Relaxed structures: NbNiSi

The Si and Nb atoms of NbNiSi were arranged in different patterns on the sites that they share. All patterns used one cell of 12 atoms with 8 of these sites, and the atoms and the lattice relaxed.

NbNiSi (P4/nmm), relaxed in PBE (GPAW):
{"group": "P4/nmm", "origin": 2, "cell": {"a": 4.045, "c": 5.679}, "sites": [["Nb", "2b", 0.25, 0.75, 0.5], ["Ni", "2c", 0.25, 0.25, 0.2165], ["Si", "2a", 0.25, 0.75, 0]]}
